Relaxed structures: K3AuSn4

One point defect at a time was put into K3AuSn4: Sn vacancy (site 2 of 2); Au vacancy; He interstitial. The perfect cell has 32 atoms. Its lattice was held, and the atoms relaxed.

K3AuSn4 (Pmmn), relaxed in r2SCAN:
{"group": "Pmmn", "origin": 2, "cell": {"a": 7.065, "b": 12.54, "c": 6.582}, "sites": [["Au", "2b", 0.25, 0.75, 0.187], ["K", "2a", 0.25, 0.25, 0.9346], ["K", "4e", 0.25, 0.0063, 0.3323], ["Sn", "4e", 0.25, 0.6258, 0.8351], ["Sn", "4f", 0.0286, 0.75, 0.5408]]}

K3AuSn4 (Pmmn), relaxed in r2SCAN+rVV10:
{"group": "Pmmn", "origin": 2, "cell": {"a": 6.988, "b": 12.33, "c": 6.548}, "sites": [["Au", "2b", 0.25, 0.75, 0.1852], ["K", "2a", 0.25, 0.25, 0.9363], ["K", "4e", 0.25, 0.0068, 0.3314], ["Sn", "4e", 0.25, 0.6235, 0.8338], ["Sn", "4f", 0.0263, 0.75, 0.5392]]}

A neutral Sn vacancy (site 2 of 2) in K3AuSn4 (Pmmn), 32-atom cell, spin-polarized, relaxed in r2SCAN:
31
Lattice="-7.0651 0 -6.5818 7.0651 0 -6.5818 0 -12.5395 0" pbc="T T T"
K 0.018 0 -12.771
Sn -0.004 -7.829 -12.067
Sn -0.004 -4.711 -12.067
Sn -1.577 -6.27 -10.134
Sn 1.561 -6.27 -10.125
Sn -1.898 0 -9.569
K 0.001 -9.484 -8.726
K 0.001 -3.055 -8.726
Au -0.021 -6.27 -7.804
Sn 3.383 -11.09 -7.692
Sn -3.573 -10.985 -7.697
Sn -3.573 -1.554 -7.697
Sn 3.383 -1.449 -7.692
K -3.55 -6.27 -7.003
K 3.512 -6.27 -7.013
K 0.091 0 -6.12
Sn -0.022 -7.824 -5.485
Sn -0.022 -4.715 -5.485
Au -3.122 0 -5.427
Au 3.634 0 -5.301
K -3.503 -9.364 -4.389
K 3.513 -9.326 -4.446
K -3.503 -3.175 -4.389
K 3.513 -3.213 -4.446
Sn 1.549 -6.27 -3.55
Sn -1.584 -6.27 -3.545
Sn 1.926 0 -3.066
Sn -1.952 0 -2.985
K -0.045 -9.488 -2.184
K -0.045 -3.051 -2.184
Au -0.009 -6.27 -1.219

A neutral Sn vacancy (site 2 of 2) in K3AuSn4 (Pmmn), 32-atom cell, spin-polarized, relaxed in PBEsol:
31
Lattice="-6.9024 0 -6.5324 6.9024 0 -6.5324 0 -12.4994 0" pbc="T T T"
K 0.063 0 -12.645
Sn -0.011 -7.803 -11.974
Sn -0.011 -4.696 -11.974
Sn -1.592 -6.25 -10.046
Sn 1.566 -6.25 -10.039
Sn -1.827 0 -9.494
K -0.006 -9.44 -8.663
K -0.006 -3.06 -8.663
Au -0.024 -6.25 -7.745
Sn -3.523 -10.953 -7.645
Sn 3.355 -11.049 -7.636
Sn -3.523 -1.546 -7.645
Sn 3.355 -1.45 -7.636
K -3.474 -6.25 -6.913
K 3.429 -6.25 -6.921
K 0.108 0 -6.157
Sn -0.03 -7.801 -5.441
Sn -0.03 -4.698 -5.441
Au -3.047 0 -5.394
Au 3.548 0 -5.259
K -3.427 -9.357 -4.366
K 3.424 -9.317 -4.419
K 3.424 -3.183 -4.419
K -3.427 -3.142 -4.366
Sn -1.603 -6.25 -3.51
Sn 1.555 -6.25 -3.517
Sn 1.797 0 -3.066
Sn -1.826 0 -2.986
K -0.051 -9.434 -2.151
K -0.051 -3.066 -2.151
Au -0.013 -6.25 -1.215

A neutral Sn vacancy (site 2 of 2) in K3AuSn4 (Pmmn), 32-atom cell, spin-polarized, relaxed in r2SCAN+rVV10:
31
Lattice="-6.9877 0 -6.5479 6.9877 0 -6.5479 0 -12.3304 0" pbc="T T T"
K 0.054 0 -12.675
Sn -0.009 -7.724 -12.001
Sn -0.009 -4.607 -12.001
Sn -1.572 -6.165 -10.07
Sn 1.554 -6.165 -10.066
Sn -1.866 0 -9.518
K 0.02 -9.345 -8.684
K 0.02 -2.986 -8.684
Au -0.019 -6.165 -7.75
Sn 3.362 -10.878 -7.659
Sn -3.551 -10.775 -7.668
Sn -3.551 -1.556 -7.668
Sn 3.362 -1.453 -7.659
K -3.511 -6.165 -6.958
K 3.475 -6.165 -6.966
K 0.084 0 -6.112
Sn -0.024 -7.723 -5.448
Sn -0.024 -4.607 -5.448
Au -3.107 0 -5.411
Au 3.601 0 -5.284
K -3.477 -9.203 -4.373
K 3.474 -9.163 -4.425
K 3.474 -3.167 -4.425
K -3.477 -3.127 -4.373
Sn -1.586 -6.165 -3.522
Sn 1.547 -6.165 -3.527
Sn 1.879 0 -3.069
Sn -1.914 0 -2.986
K -0.051 -9.336 -2.164
K -0.051 -2.995 -2.164
Au -0.009 -6.165 -1.21

A neutral Au vacancy in K3AuSn4 (Pmmn), 32-atom cell, spin-polarized, relaxed in r2SCAN:
{"group": "Amm2", "cell": {"a": 12.54, "b": 14.13, "c": 13.164}, "sites": [["Au", "2b", 0.5, 0, 0.094], ["Au", "4d", 0, 0.2486, 0.9061], ["K", "2a", 0, 0, 0.467], ["K", "2a", 0, 0, 0.967], ["K", "4c", 0.2431, 0, 0.1674], ["K", "4c", 0.2537, 0, 0.6604], ["K", "4e", 0.5, 0.246, 0.5355], ["K", "8f", 0.2568, 0.2496, 0.8342], ["Sn", "4c", 0.3747, 0, 0.9186], ["Sn", "4c", 0.3797, 0, 0.4179], ["Sn", "4d", 0, 0.137, 0.7288], ["Sn", "4d", 0, 0.1405, 0.229], ["Sn", "4e", 0.5, 0.1092, 0.772], ["Sn", "4e", 0.5, 0.1122, 0.2702], ["Sn", "8f", 0.1244, 0.2486, 0.5824]]}

A neutral Au vacancy in K3AuSn4 (Pmmn), 32-atom cell, spin-polarized, relaxed in PBEsol:
{"group": "Amm2", "cell": {"a": 12.499, "b": 13.805, "c": 13.065}, "sites": [["Au", "2b", 0.5, 0, 0.0941], ["Au", "4d", 0, 0.2494, 0.9062], ["K", "2a", 0, 0, 0.4701], ["K", "2a", 0, 0, 0.9706], ["K", "4c", 0.2445, 0, 0.1669], ["K", "4c", 0.2548, 0, 0.6597], ["K", "4e", 0.5, 0.2452, 0.5326], ["K", "8f", 0.2541, 0.2496, 0.8346], ["Sn", "4c", 0.3752, 0, 0.918], ["Sn", "4c", 0.3798, 0, 0.4181], ["Sn", "4d", 0, 0.1339, 0.7303], ["Sn", "4d", 0, 0.1368, 0.2302], ["Sn", "4e", 0.5, 0.1132, 0.7699], ["Sn", "4e", 0.5, 0.1161, 0.2695], ["Sn", "8f", 0.1241, 0.2488, 0.5827]]}

A neutral Au vacancy in K3AuSn4 (Pmmn), 32-atom cell, spin-polarized, relaxed in r2SCAN+rVV10:
{"group": "Amm2", "cell": {"a": 12.33, "b": 13.975, "c": 13.096}, "sites": [["Au", "2b", 0.5, 0, 0.093], ["Au", "4d", 0, 0.2482, 0.9069], ["K", "2a", 0, 0, 0.4679], ["K", "2a", 0, 0, 0.968], ["K", "4c", 0.2425, 0, 0.167], ["K", "4c", 0.2533, 0, 0.66], ["K", "4e", 0.5, 0.2459, 0.5345], ["K", "8f", 0.257, 0.2495, 0.8346], ["Sn", "4c", 0.3724, 0, 0.9178], ["Sn", "4c", 0.3778, 0, 0.4179], ["Sn", "4d", 0, 0.1357, 0.7294], ["Sn", "4d", 0, 0.1394, 0.23], ["Sn", "4e", 0.5, 0.1103, 0.7706], ["Sn", "4e", 0.5, 0.1133, 0.2696], ["Sn", "8f", 0.1266, 0.2487, 0.583]]}

A neutral He interstitial in K3AuSn4 (Pmmn), 32-atom cell, relaxed in r2SCAN:
33
Lattice="-7.0651 0 -6.5818 7.0651 0 -6.5818 0 -12.5395 0" pbc="T T T"
K 0.025 -12.472 -12.758
Sn 0.034 -7.805 -12.096
Sn 0.067 -4.694 -12.095
Sn -1.528 -6.229 -10.17
Sn 1.606 -6.26 -10.149
Sn 1.995 -12.423 -9.638
Sn -1.936 -0.013 -9.628
K -0.005 -9.45 -8.801
K 0.046 -3.028 -8.786
Au 0.028 -6.251 -7.832
Sn -3.501 -10.992 -7.697
Sn 3.562 -10.861 -7.694
Sn -3.501 -1.564 -7.685
Sn 3.562 -1.406 -7.696
K 3.561 -7.034 -7.133
K -3.499 -6.112 -7.044
He 3.6 -4.557 -7.022
K 0.037 -12.473 -6.175
Sn 0.028 -7.805 -5.514
Sn 0.002 -4.696 -5.514
Au -3.501 -12.506 -5.376
Au 3.563 -12.456 -5.367
K -3.501 -9.273 -4.497
K 3.563 -3.222 -4.524
K -3.5 -3.163 -4.364
K 3.564 -9.32 -4.281
Sn -1.54 -6.258 -3.566
Sn 1.594 -6.232 -3.588
Sn -1.934 -12.423 -3.054
Sn 1.998 -0.012 -3.046
K 0.067 -9.45 -2.22
K 0.019 -3.028 -2.205
Au 0.037 -6.251 -1.249

A neutral He interstitial in K3AuSn4 (Pmmn), 32-atom cell, relaxed in PBEsol:
33
Lattice="-6.9024 0 -6.5324 6.9024 0 -6.5324 0 -12.4994 0" pbc="T T T"
K 0.023 -12.432 -12.702
Sn 0.039 -7.778 -12.001
Sn 0.064 -4.684 -12.002
Sn -1.543 -6.211 -10.084
Sn 1.618 -6.237 -10.061
Sn 1.898 -12.386 -9.575
Sn -1.845 -0.01 -9.565
K -0.003 -9.397 -8.73
K 0.039 -3.039 -8.712
Au 0.027 -6.232 -7.777
Sn -3.421 -10.956 -7.639
Sn 3.476 -10.829 -7.636
Sn -3.421 -1.554 -7.627
Sn 3.478 -1.403 -7.641
K 3.482 -6.996 -7.039
He 3.516 -4.518 -7.001
K -3.418 -6.119 -6.949
K 0.034 -12.426 -6.168
Sn 0.029 -7.781 -5.469
Sn 0.005 -4.687 -5.47
Au -3.421 -12.466 -5.331
Au 3.479 -12.419 -5.325
K -3.42 -9.266 -4.458
K 3.483 -3.188 -4.489
K 3.483 -9.316 -4.251
K -3.419 -3.134 -4.346
Sn 1.61 -6.214 -3.551
Sn -1.55 -6.239 -3.53
Sn -1.843 -12.385 -3.039
Sn 1.903 -0.01 -3.032
K 0.063 -9.399 -2.195
K 0.022 -3.04 -2.183
Au 0.039 -6.232 -1.244

A neutral He interstitial in K3AuSn4 (Pmmn), 32-atom cell, relaxed in r2SCAN+rVV10:
33
Lattice="-6.9877 0 -6.5479 6.9877 0 -6.5479 0 -12.3304 0" pbc="T T T"
K 0.023 -12.27 -12.71
Sn 0.034 -7.699 -12.025
Sn 0.067 -4.586 -12.024
Sn 1.605 -6.153 -10.087
Sn -1.526 -6.12 -10.108
Sn 1.955 -12.215 -9.606
Sn -1.901 -0.015 -9.593
K -0.013 -9.297 -8.75
K 0.054 -2.969 -8.737
Au 0.031 -6.144 -7.78
Sn -3.464 -10.784 -7.67
Sn 3.522 -10.658 -7.669
Sn -3.464 -1.57 -7.659
Sn 3.519 -1.411 -7.673
K 3.519 -6.926 -7.083
K -3.461 -6.005 -6.997
He 3.583 -4.487 -6.896
K 0.036 -12.268 -6.161
Sn 0.026 -7.7 -5.476
Sn 0.006 -4.587 -5.477
Au -3.463 -12.301 -5.366
Au 3.523 -12.251 -5.357
K -3.463 -9.112 -4.483
K 3.524 -3.169 -4.502
K -3.462 -3.116 -4.35
K 3.526 -9.157 -4.272
Sn 1.592 -6.126 -3.559
Sn -1.54 -6.149 -3.539
Sn -1.898 -12.218 -3.055
Sn 1.96 -0.015 -3.045
K 0.071 -9.298 -2.202
K 0.008 -2.969 -2.19
Au 0.033 -6.144 -1.232
